Relaxed structures: Zr2N2S

One point defect at a time was put into Zr2N2S: N vacancy; S vacancy; N-on-S antisite. The perfect cell has 30 atoms. Its lattice was held, and the atoms relaxed.

A neutral N vacancy in Zr2N2S (P63/mmc), 30-atom cell, relaxed in PBEsol (VASP):
{"group": "P31m", "cell": {"a": 6.228, "c": 12.719}, "sites": [["N", "1a", 0, 0, 0.0695], ["N", "2b", "1/3", "2/3", 0.0708], ["N", "2b", "1/3", "2/3", 0.4301], ["N", "3c", 0, 0.6669, 0.9323], ["N", "3c", 0, 0.6775, 0.5634], ["S", "3c", 0, 0.3241, 0.2549], ["S", "3c", 0, 0.3379, 0.749], ["Zr", "1a", 0, 0, 0.6101], ["Zr", "1a", 0, 0, 0.8988], ["Zr", "2b", "1/3", "2/3", 0.5984], ["Zr", "2b", "1/3", "2/3", 0.8988], ["Zr", "3c", 0, 0.661, 0.3957], ["Zr", "3c", 0, 0.6673, 0.1027]]}

A neutral S vacancy in Zr2N2S (P63/mmc), 30-atom cell, spin-polarized, relaxed in PBEsol (VASP):
{"group": "P-62m", "cell": {"a": 6.228, "c": 12.719}, "sites": [["N", "6i", 0, 0.3253, 0.3207], ["N", "6i", 0, 0.6627, 0.182], ["S", "1a", 0, 0, 0], ["S", "2c", "1/3", "2/3", 0], ["S", "2d", "1/3", "2/3", 0.5], ["Zr", "6i", 0, 0.3317, 0.1479], ["Zr", "6i", 0, 0.6605, 0.3519]]}

A neutral N-on-S antisite in Zr2N2S (P63/mmc), 30-atom cell, relaxed in PBEsol (VASP):
{"group": "P-62m", "cell": {"a": 6.228, "c": 12.719}, "sites": [["N", "1b", 0, 0, 0.5], ["N", "6i", 0, 0.3405, 0.3228], ["N", "6i", 0, 0.6715, 0.1857], ["S", "1a", 0, 0, 0], ["S", "2c", "1/3", "2/3", 0], ["S", "2d", "1/3", "2/3", 0.5], ["Zr", "6i", 0, 0.3353, 0.1512], ["Zr", "6i", 0, 0.6795, 0.3609]]}
